Relaxed structures: VPtAl

In VPtAl, the spins of the V atoms were started parallel, alternating in sign from one plane of V to the next, or absent. The atoms, the lattice and the sizes of the moments relaxed in each state.

VPtAl (P63/mmc), spins ferromagnetic, relaxed in PBEsol (VASP):
{"group": "P6_3/mmc", "cell": {"a": 4.353, "c": 5.155}, "sites": [["Al", "2d", "1/3", "2/3", 0.75], ["Pt", "2c", "1/3", "2/3", 0.25], ["V", "2a", 0, 0, 0]]}

VPtAl (P63/mmc), spins ferromagnetic, relaxed in LDA (GPAW):
{"group": "P6_3/mmc", "cell": {"a": 4.329, "c": 5.101}, "sites": [["Al", "2d", "1/3", "2/3", 0.75], ["Pt", "2c", "1/3", "2/3", 0.25], ["V", "2a", 0, 0, 0]]}

VPtAl (P63/mmc), spins ferromagnetic, relaxed in optPBE-vdW (VASP):
{"group": "P6_3/mmc", "cell": {"a": 4.408, "c": 5.227}, "sites": [["Al", "2d", "1/3", "2/3", 0.75], ["Pt", "2c", "1/3", "2/3", 0.25], ["V", "2a", 0, 0, 0]]}

VPtAl (P63/mmc), spins ferromagnetic, relaxed in r2SCAN (VASP) (doubtful):
{"group": "P6_3/mmc", "cell": {"a": 4.354, "c": 5.438}, "sites": [["Al", "2d", "1/3", "2/3", 0.75], ["Pt", "2c", "1/3", "2/3", 0.25], ["V", "2a", 0, 0, 0]]}

VPtAl (started in P63/mmc), spins alternating (0001) planes, relaxed in PBEsol (VASP):
{"group": "P-3m1", "cell": {"a": 4.365, "c": 5.182}, "sites": [["Al", "2d", "1/3", "2/3", 0.7499], ["Pt", "2d", "1/3", "2/3", 0.25], ["V", "1a", 0, 0, 0], ["V", "1b", 0, 0, 0.5]]}

VPtAl (started in P63/mmc), spins alternating (0001) planes, relaxed in optPBE-vdW (VASP):
{"group": "P-3m1", "cell": {"a": 4.422, "c": 5.266}, "sites": [["Al", "2d", "1/3", "2/3", 0.7499], ["Pt", "2d", "1/3", "2/3", 0.2499], ["V", "1a", 0, 0, 0], ["V", "1b", 0, 0, 0.5]]}

VPtAl (started in P63/mmc), spins alternating (10-10) planes, relaxed in PBEsol (VASP):
{"group": "Cmcm", "cell": {"a": 4.359, "b": 7.546, "c": 5.145}, "sites": [["Al", "4c", 0, 0.3338, 0.25], ["Pt", "4c", 0, 0.3327, 0.75], ["V", "4a", 0, 0, 0]]}

VPtAl (P63/mmc), no spin, relaxed in PBEsol (VASP):
{"group": "P6_3/mmc", "cell": {"a": 4.353, "c": 5.154}, "sites": [["Al", "2d", "1/3", "2/3", 0.75], ["Pt", "2c", "1/3", "2/3", 0.25], ["V", "2a", 0, 0, 0]]}

VPtAl (P63/mmc), no spin, relaxed in LDA (GPAW):
{"group": "P6_3/mmc", "cell": {"a": 4.329, "c": 5.1}, "sites": [["Al", "2d", "1/3", "2/3", 0.75], ["Pt", "2c", "1/3", "2/3", 0.25], ["V", "2a", 0, 0, 0]]}

VPtAl (P63/mmc), no spin, relaxed in optPBE-vdW (VASP):
{"group": "P6_3/mmc", "cell": {"a": 4.407, "c": 5.224}, "sites": [["Al", "2d", "1/3", "2/3", 0.75], ["Pt", "2c", "1/3", "2/3", 0.25], ["V", "2a", 0, 0, 0]]}

VPtAl (P63/mmc), no spin, relaxed in r2SCAN (VASP):
{"group": "P6_3/mmc", "cell": {"a": 4.358, "c": 5.206}, "sites": [["Al", "2d", "1/3", "2/3", 0.75], ["Pt", "2c", "1/3", "2/3", 0.25], ["V", "2a", 0, 0, 0]]}
